Relaxed structures: La2CoSnO6

In La2CoSnO6 at 10 GPa, every Co atom was replaced by Mn, Fe or Ni. Each began in the structure of La2CoSnO6, and the atoms and the lattice relaxed at 10 GPa within its symmetry.

La2MnSnO6 (Fm-3m), at 10 GPa, spin-polarized, relaxed in PBE:
{"group": "Fm-3m", "cell": {"a": 7.968}, "sites": [["La", "8c", 0.25, 0.25, 0.25], ["Mn", "4b", 0, 0, 0.5], ["O", "24e", 0, 0, 0.252], ["Sn", "4a", 0, 0, 0]]}

La2FeSnO6 (Fm-3m), at 10 GPa, spin-polarized, relaxed in PBE:
{"group": "Fm-3m", "cell": {"a": 7.944}, "sites": [["Fe", "4b", 0, 0, 0.5], ["La", "8c", 0.25, 0.25, 0.25], ["O", "24e", 0, 0, 0.2519], ["Sn", "4a", 0, 0, 0]]}

La2NiSnO6 (Fm-3m), at 10 GPa, spin-polarized, relaxed in PBE:
{"group": "Fm-3m", "cell": {"a": 7.883}, "sites": [["La", "8c", 0.25, 0.25, 0.25], ["Ni", "4b", 0, 0, 0.5], ["O", "24e", 0, 0, 0.253], ["Sn", "4a", 0, 0, 0]]}
